Relaxed structures: ZnSnO3

Biaxial strain was applied to ZnSnO3 in the (100) plane. Positive strain is tensile. Indices refer to the conventional cell of the ordered crystal (C2/m). The atoms and the rest of the lattice relaxed, so that the only stress is the imposed one.

ZnSnO3 (C2/m), -0.8% biaxial strain in the (100) plane, relaxed in PBE (VASP):
{"group": "C2/m", "cell": {"a": 13.139, "b": 3.25, "c": 6.125, "beta": 103.8}, "sites": [["O", "4i", 0.0009, 0.5, 0.7414], ["O", "4i", 0.1667, 0, 0.1046], ["O", "4i", 0.1759, 0, 0.5587], ["Sn", "4i", 0.1554, 0.5, 0.3065], ["Zn", "4i", 0.0832, 0, 0.7852]]}

ZnSnO3 (C2/m), +0.8% biaxial strain in the (100) plane, relaxed in PBE (VASP):
{"group": "C2/m", "cell": {"a": 12.947, "b": 3.303, "c": 6.224, "beta": 104.6}, "sites": [["O", "4i", 0.0046, 0.5, 0.7437], ["O", "4i", 0.1659, 0, 0.1106], ["O", "4i", 0.1751, 0, 0.5569], ["Sn", "4i", 0.1544, 0.5, 0.3073], ["Zn", "4i", 0.0862, 0, 0.7888]]}

ZnSnO3 (C2/m), +1.6% biaxial strain in the (100) plane, relaxed in PBE (VASP):
{"group": "C2/m", "cell": {"a": 12.855, "b": 3.329, "c": 6.273, "beta": 104.99}, "sites": [["O", "4i", 0.0064, 0.5, 0.7448], ["O", "4i", 0.1655, 0, 0.1132], ["O", "4i", 0.1747, 0, 0.556], ["Sn", "4i", 0.154, 0.5, 0.3075], ["Zn", "4i", 0.0876, 0, 0.7904]]}

ZnSnO3 (C2/m), +1.6% biaxial strain in the (100) plane, other dimensions held, relaxed in PBE (VASP):
{"group": "C2/m", "cell": {"a": 13.056, "b": 3.329, "c": 6.273, "beta": 104.42}, "sites": [["O", "4i", 0.0044, 0.5, 0.7417], ["O", "4i", 0.1629, 0, 0.1128], ["O", "4i", 0.1759, 0, 0.5592], ["Sn", "4i", 0.1541, 0.5, 0.31], ["Zn", "4i", 0.085, 0, 0.7907]]}
